Relaxed structures: LaCoAl

In LaCoAl, one Co atom in 8 was replaced by Rh, Pd or Ir. All runs used one cell of 24 atoms, in which the atoms and the lattice relaxed.

LaCoAl (Pbcm), relaxed in r2SCAN:
{"group": "Pbcm", "cell": {"a": 5.66, "b": 7.723, "c": 5.428}, "sites": [["Al", "4c", 0.4078, 0.75, 0], ["Co", "4d", 0.3646, 0.0197, 0.75], ["La", "4d", 0.1486, 0.0834, 0.25]]}

LaCoAl (Pbcm), relaxed in PBEsol:
{"group": "Pbcm", "cell": {"a": 5.559, "b": 7.632, "c": 5.399}, "sites": [["Al", "4c", 0.4013, 0.75, 0], ["Co", "4d", 0.3626, 0.0232, 0.75], ["La", "4d", 0.1459, 0.0875, 0.25]]}

LaCoAl (Pbcm), relaxed in HSE06 (doubtful: it relaxed to a cell whose proportions differ from the given one's by over 8%):
{"group": "Pbcm", "cell": {"a": 5.343, "b": 7.779, "c": 5.695}, "sites": [["Al", "4c", 0.4204, 0.25, 0], ["Co", "4d", 0.3528, 0.509, 0.25], ["La", "4d", 0.1399, 0.5693, 0.75]]}

LaCoAl (Pbcm), relaxed in HISS (doubtful: it relaxed to a cell whose proportions differ from the given one's by over 8%):
{"group": "Pbcm", "cell": {"a": 5.312, "b": 7.778, "c": 5.705}, "sites": [["Al", "4c", 0.4218, 0.25, 0], ["Co", "4d", 0.3504, 0.5071, 0.25], ["La", "4d", 0.139, 0.5676, 0.75]]}

Rh substituting for Co in LaCoAl (Pbcm), 1 in 8, relaxed in r2SCAN:
24
Lattice="-5.688 -0.0023 -5.452 5.688 0.0023 -5.452 -0.0033 -7.7358 -5.452" pbc="T T T"
La 0.859 -7.091 -14.993
Co -3.622 -7.57 -12.268
Co 2.066 -7.568 -12.266
La 0.831 -4.532 -12.208
Al -2.302 -5.806 -10.918
Al 3.368 -5.819 -10.904
La 0.851 -7.109 -9.541
Rh -3.694 -4.036 -9.541
Co 2.097 -4.02 -9.541
La -0.82 -3.164 -9.541
Al -2.302 -5.806 -8.164
Al 3.368 -5.819 -8.178
Al -3.357 -1.906 -8.154
Al 2.312 -1.924 -8.179
La 0.831 -4.532 -6.874
Co -2.076 -3.713 -6.797
Co 3.612 -3.711 -6.834
La -0.84 -0.658 -6.801
Al -3.376 -1.927 -5.451
Al 2.331 -1.904 -5.476
La -0.893 -3.244 -4.089
Co 3.644 -0.17 -4.089
Co -2.087 -0.144 -4.089
La -0.84 -0.658 -1.377

Rh substituting for Co in LaCoAl (Pbcm), 1 in 8, relaxed in PBEsol:
24
Lattice="-5.5855 -0.0025 -5.4222 5.5855 0.0025 -5.4222 -0.0035 -7.6473 -5.4222" pbc="T T T"
La 0.82 -6.987 -14.911
Co -3.57 -7.459 -12.2
Co 2.016 -7.457 -12.2
La 0.801 -4.508 -12.145
Al -2.227 -5.744 -10.858
Al 3.344 -5.751 -10.845
La 0.819 -6.99 -9.489
Rh -3.634 -4.014 -9.489
Co 2.056 -3.998 -9.489
La -0.786 -3.108 -9.489
Al 3.344 -5.751 -8.133
Al -2.227 -5.744 -8.12
Al -3.33 -1.883 -8.114
Al 2.234 -1.902 -8.132
La 0.801 -4.508 -6.832
Co -2.032 -3.647 -6.765
Co 3.553 -3.645 -6.79
La -0.808 -0.681 -6.764
Al -3.351 -1.905 -5.423
Al 2.256 -1.88 -5.442
La -0.863 -3.168 -4.067
Co -2.04 -0.171 -4.067
Co 3.589 -0.188 -4.067
La -0.808 -0.681 -1.37

Rh substituting for Co in LaCoAl (Pbcm), 1 in 8, relaxed in HSE06 (doubtful: it relaxed to a cell whose proportions differ from the given one's by over 8%):
24
Lattice="-5.3953 -0.0002 -5.7005 5.3953 0.0002 -5.7005 -0.0002 -7.7935 -5.7005" pbc="T T T"
La 0.769 -7.233 -15.676
Co -3.492 -7.714 -12.835
Co 1.903 -7.713 -12.817
La 0.748 -4.461 -12.806
Al -2.242 -5.86 -11.409
Al 3.133 -5.852 -11.405
La 0.774 -7.268 -9.976
Rh -3.519 -4.022 -9.976
Co 1.905 -3.95 -9.976
La -0.701 -3.318 -9.976
Al -2.242 -5.86 -8.543
Al 3.133 -5.852 -8.547
Al -3.109 -1.927 -8.532
Al 2.243 -1.929 -8.536
La 0.748 -4.461 -7.145
Co -1.917 -3.828 -7.134
Co 3.478 -3.828 -7.117
La -0.753 -0.546 -7.117
Al -3.152 -1.929 -5.715
Al 2.286 -1.927 -5.719
La -0.85 -3.34 -4.275
Co -1.896 -0.088 -4.275
Co 3.504 -0.072 -4.275
La -0.753 -0.546 -1.434

Rh substituting for Co in LaCoAl (Pbcm), 1 in 8, relaxed in HISS (doubtful: it relaxed to a cell whose proportions differ from the given one's by over 8%):
24
Lattice="-5.3673 -0.0006 -5.7073 5.3673 0.0006 -5.7073 -0.0006 -7.7993 -5.7073" pbc="T T T"
La 0.76 -7.246 -15.695
Co -3.483 -7.736 -12.852
Co 1.885 -7.735 -12.831
La 0.74 -4.454 -12.823
Al -2.234 -5.865 -11.42
Al 3.114 -5.855 -11.42
La 0.771 -7.283 -9.988
Rh -3.497 -4.018 -9.988
Co 1.878 -3.935 -9.988
La -0.69 -3.334 -9.988
Al -2.234 -5.865 -8.555
Al 3.114 -5.855 -8.555
Al -3.087 -1.928 -8.542
Al 2.232 -1.928 -8.544
La 0.74 -4.454 -7.152
Co -1.902 -3.848 -7.148
Co 3.465 -3.848 -7.12
La -0.746 -0.534 -7.123
Al -3.135 -1.928 -5.724
Al 2.28 -1.927 -5.726
La -0.851 -3.352 -4.28
Co -1.873 -0.079 -4.28
Co 3.493 -0.052 -4.28
La -0.746 -0.534 -1.438

Pd substituting for Co in LaCoAl (Pbcm), 1 in 8, relaxed in r2SCAN:
24
Lattice="-5.7474 -0.0034 -5.4301 5.7474 0.0034 -5.4301 -0.0046 -7.7117 -5.4301" pbc="T T T"
La 0.866 -7.083 -14.933
Co -3.654 -7.512 -12.201
Co 2.093 -7.509 -12.234
La 0.841 -4.566 -12.145
Al -2.283 -5.799 -10.888
Al 3.423 -5.803 -10.857
La 0.856 -7.046 -9.503
Pd -3.686 -4.042 -9.503
Co 2.099 -4.036 -9.503
La -0.802 -3.085 -9.503
Al -2.283 -5.799 -8.117
Al 3.423 -5.803 -8.149
Al -3.407 -1.874 -8.114
Al 2.304 -1.925 -8.141
La 0.841 -4.566 -6.861
Co -2.107 -3.683 -6.764
Co 3.64 -3.679 -6.812
La -0.851 -0.708 -6.763
Al 2.341 -1.87 -5.461
Al -3.444 -1.929 -5.434
La -0.946 -3.177 -4.073
Co 3.682 -0.191 -4.073
Co -2.151 -0.149 -4.073
La -0.851 -0.708 -1.383

Pd substituting for Co in LaCoAl (Pbcm), 1 in 8, relaxed in PBEsol:
24
Lattice="-5.632 -0.0008 -5.4101 5.632 0.0008 -5.4101 -0.0009 -7.6293 -5.4101" pbc="T T T"
La 0.825 -6.997 -14.878
Co -3.594 -7.412 -12.154
Co 2.038 -7.411 -12.191
La 0.81 -4.534 -12.109
Al -2.206 -5.742 -10.845
Al 3.389 -5.738 -10.818
La 0.828 -6.945 -9.468
Pd -3.612 -4.016 -9.468
Co 2.054 -4.015 -9.468
La -0.766 -3.045 -9.468
Al -2.206 -5.742 -8.09
Al 3.389 -5.738 -8.117
Al -3.367 -1.852 -8.088
Al 2.227 -1.907 -8.109
La 0.81 -4.534 -6.826
Co 3.58 -3.622 -6.779
Co -2.052 -3.623 -6.746
La -0.819 -0.717 -6.737
Al -3.405 -1.908 -5.416
Al 2.265 -1.852 -5.437
La -0.91 -3.105 -4.058
Co -2.092 -0.177 -4.058
Co 3.62 -0.202 -4.058
La -0.819 -0.717 -1.378

Pd substituting for Co in LaCoAl (Pbcm), 1 in 8, relaxed in HSE06 (doubtful: it relaxed to a cell whose proportions differ from the given one's by over 8%):
24
Lattice="-5.4619 0.0064 -5.6814 5.4619 -0.0064 -5.6814 0.0089 -7.7721 -5.6814" pbc="T T T"
La 0.802 -7.22 -15.624
Co -3.535 -7.664 -12.783
Co 1.927 -7.67 -12.784
La 0.772 -4.471 -12.756
Al -2.226 -5.859 -11.392
Al 3.191 -5.848 -11.367
La 0.798 -7.231 -9.943
Pd -3.537 -4.044 -9.943
Co 1.912 -3.943 -9.943
La -0.684 -3.267 -9.943
Al -2.226 -5.859 -8.493
Al 3.191 -5.848 -8.518
Al -3.146 -1.895 -8.499
Al 2.247 -1.921 -8.495
La 0.772 -4.471 -7.129
Co -1.926 -3.802 -7.124
Co 3.536 -3.809 -7.08
La -0.767 -0.575 -7.087
Al -3.215 -1.915 -5.709
Al 2.316 -1.902 -5.705
La -0.942 -3.306 -4.261
Co -1.932 -0.079 -4.261
Co 3.547 -0.092 -4.261
La -0.767 -0.575 -1.436

Pd substituting for Co in LaCoAl (Pbcm), 1 in 8, relaxed in HISS (doubtful: it relaxed to a cell whose proportions differ from the given one's by over 8%):
24
Lattice="-5.4186 0.0096 -5.7057 5.4186 -0.0096 -5.7057 0.0133 -7.7822 -5.7057" pbc="T T T"
La 0.788 -7.247 -15.691
Co -3.511 -7.693 -12.837
Co 1.907 -7.703 -12.838
La 0.765 -4.465 -12.821
Al -2.211 -5.869 -11.437
Al 3.163 -5.854 -11.421
La 0.799 -7.248 -9.985
Pd -3.506 -4.042 -9.985
Co 1.875 -3.931 -9.985
La -0.661 -3.291 -9.985
Al -2.211 -5.869 -8.533
Al 3.163 -5.854 -8.549
Al -3.107 -1.892 -8.538
Al 2.231 -1.923 -8.527
Co -1.901 -3.824 -7.16
La 0.765 -4.465 -7.149
Co 3.517 -3.833 -7.104
La -0.758 -0.556 -7.113
Al -3.187 -1.913 -5.737
Al 2.312 -1.901 -5.726
La -0.946 -3.322 -4.279
Co -1.901 -0.068 -4.279
Co 3.529 -0.069 -4.279
La -0.758 -0.556 -1.446

Ir substituting for Co in LaCoAl (Pbcm), 1 in 8, relaxed in r2SCAN:
24
Lattice="-5.6997 0.0035 -5.456 5.6997 -0.0035 -5.456 0.0049 -7.7206 -5.456" pbc="T T T"
La 0.863 -7.051 -15.004
Co -3.629 -7.562 -12.294
Co 2.071 -7.565 -12.258
La 0.831 -4.53 -12.22
Al -2.308 -5.795 -10.926
Al 3.378 -5.809 -10.915
La 0.861 -7.093 -9.548
Ir -3.698 -4.041 -9.548
Co 2.121 -4.003 -9.548
La -0.803 -3.153 -9.548
Al -2.308 -5.795 -8.17
Al 3.378 -5.809 -8.181
Al -3.357 -1.91 -8.165
Al 2.318 -1.915 -8.183
La 0.831 -4.53 -6.876
Co -2.066 -3.699 -6.806
Co 3.634 -3.702 -6.834
La -0.845 -0.655 -6.809
Al -3.382 -1.911 -5.457
Al 2.342 -1.913 -5.475
La -0.9 -3.234 -4.092
Co 3.639 -0.169 -4.092
Co -2.068 -0.148 -4.092
La -0.845 -0.655 -1.375

Ir substituting for Co in LaCoAl (Pbcm), 1 in 8, relaxed in PBEsol:
24
Lattice="-5.5993 0.0068 -5.425 5.5993 -0.0068 -5.425 0.0094 -7.6369 -5.425" pbc="T T T"
La 0.834 -6.954 -14.919
Co -3.572 -7.451 -12.224
Co 2.027 -7.458 -12.189
La 0.809 -4.51 -12.152
Al -2.227 -5.739 -10.866
Al 3.36 -5.746 -10.852
La 0.832 -6.979 -9.494
Ir -3.633 -4.019 -9.494
Co 2.081 -3.987 -9.494
La -0.776 -3.098 -9.494
Al -2.227 -5.739 -8.121
Al 3.36 -5.746 -8.136
Al -3.335 -1.881 -8.121
Al 2.243 -1.896 -8.135
La 0.809 -4.51 -6.835
Co -2.025 -3.633 -6.774
Co 3.574 -3.64 -6.789
La -0.813 -0.679 -6.774
Al -3.357 -1.889 -5.428
Al 2.264 -1.888 -5.442
La -0.867 -3.157 -4.069
Co -2.023 -0.173 -4.069
Co 3.586 -0.19 -4.069
La -0.813 -0.679 -1.363

Ir substituting for Co in LaCoAl (Pbcm), 1 in 8, relaxed in HSE06 (doubtful: it relaxed to a cell whose proportions differ from the given one's by over 8%):
24
Lattice="-5.4218 0.0077 -5.6874 5.4218 -0.0077 -5.6874 0.0104 -7.78 -5.6874" pbc="T T T"
La 0.793 -7.181 -15.64
Co -3.504 -7.705 -12.829
Co 1.918 -7.713 -12.764
La 0.762 -4.459 -12.79
Al -2.235 -5.851 -11.387
Al 3.155 -5.844 -11.38
La 0.783 -7.249 -9.953
Ir -3.509 -4.041 -9.953
Co 1.911 -3.935 -9.953
La -0.679 -3.31 -9.953
Al -2.235 -5.851 -8.519
Al 3.155 -5.844 -8.526
Al -3.127 -1.932 -8.525
Al 2.245 -1.919 -8.512
La 0.762 -4.459 -7.115
Co -1.913 -3.815 -7.12
Co 3.509 -3.823 -7.099
La -0.766 -0.548 -7.11
Al -3.177 -1.911 -5.707
Al 2.295 -1.939 -5.694
La -0.87 -3.317 -4.266
Co -1.887 -0.095 -4.266
Co 3.502 -0.071 -4.266
La -0.766 -0.548 -1.421

Ir substituting for Co in LaCoAl (Pbcm), 1 in 8, relaxed in HISS (doubtful: it relaxed to a cell whose proportions differ from the given one's by over 8%):
24
Lattice="-5.395 0.0062 -5.693 5.395 -0.0062 -5.693 0.0083 -7.7862 -5.693" pbc="T T T"
La 0.783 -7.191 -15.656
Co -3.494 -7.731 -12.846
Co 1.901 -7.737 -12.773
La 0.753 -4.453 -12.807
Al -2.226 -5.856 -11.394
Al 3.136 -5.844 -11.394
La 0.779 -7.262 -9.963
Ir -3.479 -4.039 -9.963
Co 1.874 -3.921 -9.963
La -0.661 -3.323 -9.963
Al -2.226 -5.856 -8.532
Al 3.136 -5.844 -8.532
Al -3.107 -1.935 -8.536
Al 2.233 -1.918 -8.517
La 0.753 -4.453 -7.119
Co -1.902 -3.838 -7.138
Co 3.493 -3.844 -7.095
La -0.762 -0.536 -7.114
Al -3.161 -1.912 -5.715
Al 2.288 -1.941 -5.697
La -0.872 -3.326 -4.27
Co -1.863 -0.091 -4.27
Co 3.487 -0.048 -4.27
La -0.762 -0.536 -1.425
